Computed properties of Li2AuF5 (Cmcm)

Li2AuF5 was modelled from Li2AgF5 (Cmcm) by replacing Ag by Au.

How was it computed?
Structure relaxed by PBE in our DFT code. Relaxed separately: the machine-learned potential PET-MAD-S 1.6.

Computing times, on virtual CPUs of a shared Intel Xeon (Granite Rapids) server
Method | k-points | One run
PBE (our DFT code) | 6×6×3 | 90 s on 1 CPU
r2SCAN+SOC (our DFT code) | 6×6×3 | 7.9 min on 2 CPUs
PET-MAD-S 1.6 | n/a | under 1 s on 1 CPU
One run is the wall time to compute the 16-atom cell from scratch, at fixed geometry with those k-points, plus any analysis of its bands, orbitals and charges, which differs between methods.

A machine-learned potential finds that this structure, once disturbed, distorts and gains at least 18 meV per atom.

Where are the atoms?
The crystal is orthorhombic, Cmcm (No. 63), with a = 4.849 Å, b = 10.559 Å, c = 9.770 Å. Its sites are Li 8f (0, 0.1155, 0.590); F 8f (0, 0.3273, 0.102), 8f (0, 0.0725, 0.104), 4c (0, 0.1910, 3/4); Au 4c (0, 0.2022, 1/4). Li has 3 F at 1.76 to 1.99 Å; Au has 4 F at 1.96 to 1.98 Å.

What is known of its stability?
At 0 K, PBE finds it unstable, with imaginary vibration at the zone centre (down to 176i cm⁻¹).

What does the calculation predict?
Band gap (eV): PBE gives 1.47
Formation energy (eV/atom): PBE gives −1.974, PET-MAD-S 1.6 gives −2.126
Volume per atom (Å³): PBE gives 15.63, PET-MAD-S 1.6 gives 14.02

In PBE the gap is indirect; the valence edge is mainly F p and Au d; the conduction edge is mainly Au d and F p. Local-orbital PBE+D3(BJ) in the program SIESTA has no result, as it relaxes the crystal to another structure.